Relaxed structures: MnFe2Pt

A uniaxial stress strained MnFe2Pt along [010]. Positive strain is tensile. Indices refer to the conventional cell of the ordered crystal (Pmm2). On the tetragonal axes of the simpler crystal in which Mn and Fe aren't told apart, [010] is of the type <100>. The atoms and the rest of the lattice relaxed, so that the only stress is the imposed one.

MnFe2Pt (Pmm2), -3% uniaxial strain along [010], spin-polarized, relaxed in PBE (VASP):
{"group": "Pmm2", "cell": {"a": 3.24, "b": 4.04, "c": 8.168}, "sites": [["Fe", "1b", 0, 0.5, 0.2594], ["Fe", "1b", 0, 0.5, 0.7428], ["Fe", "1c", 0.5, 0, 0.7482], ["Fe", "1d", 0.5, 0.5, 0.499], ["Mn", "1c", 0.5, 0, 0.2507], ["Mn", "1d", 0.5, 0.5, 0.0005], ["Pt", "1a", 0, 0, 0.5009], ["Pt", "1a", 0, 0, 0.9985]]}

MnFe2Pt (Pmm2), -1.5% uniaxial strain along [010], spin-polarized, relaxed in PBE (VASP):
{"group": "Pmm2", "cell": {"a": 3.167, "b": 4.103, "c": 8.25}, "sites": [["Fe", "1b", 0, 0.5, 0.2602], ["Fe", "1b", 0, 0.5, 0.7423], ["Fe", "1c", 0.5, 0, 0.748], ["Fe", "1d", 0.5, 0.5, 0.4985], ["Mn", "1c", 0.5, 0, 0.2508], ["Mn", "1d", 0.5, 0.5, 0.001], ["Pt", "1a", 0, 0, 0.5012], ["Pt", "1a", 0, 0, 0.998]]}

MnFe2Pt (Pmm2), +1.5% uniaxial strain along [010], spin-polarized, relaxed in PBE (VASP) (doubtful):
{"group": "Pmm2", "cell": {"a": 3.036, "b": 4.228, "c": 8.408}, "sites": [["Fe", "1b", 0, 0.5, 0.261], ["Fe", "1b", 0, 0.5, 0.7418], ["Fe", "1c", 0.5, 0, 0.7484], ["Fe", "1d", 0.5, 0.5, 0.4979], ["Mn", "1c", 0.5, 0, 0.2503], ["Mn", "1d", 0.5, 0.5, 0.0018], ["Pt", "1a", 0, 0, 0.5015], ["Pt", "1a", 0, 0, 0.9972]]}

MnFe2Pt (Pmm2), +3% uniaxial strain along [010], spin-polarized, relaxed in PBE (VASP) (doubtful):
{"group": "Pmm2", "cell": {"a": 2.958, "b": 4.29, "c": 8.519}, "sites": [["Fe", "1b", 0, 0.5, 0.2614], ["Fe", "1b", 0, 0.5, 0.7417], ["Fe", "1c", 0.5, 0, 0.7484], ["Fe", "1d", 0.5, 0.5, 0.498], ["Mn", "1c", 0.5, 0, 0.2501], ["Mn", "1d", 0.5, 0.5, 0.002], ["Pt", "1a", 0, 0, 0.5014], ["Pt", "1a", 0, 0, 0.997]]}

MnFe2Pt (Pmm2), +3% uniaxial strain along [010], other dimensions held, spin-polarized, relaxed in PBE (VASP):
{"group": "Pmm2", "cell": {"a": 3.09, "b": 4.29, "c": 8.346}, "sites": [["Fe", "1b", 0, 0.5, 0.2626], ["Fe", "1b", 0, 0.5, 0.7408], ["Fe", "1c", 0.5, 0, 0.7479], ["Fe", "1d", 0.5, 0.5, 0.4983], ["Mn", "1c", 0.5, 0, 0.2504], ["Mn", "1d", 0.5, 0.5, 0.0015], ["Pt", "1a", 0, 0, 0.5017], ["Pt", "1a", 0, 0, 0.9968]]}
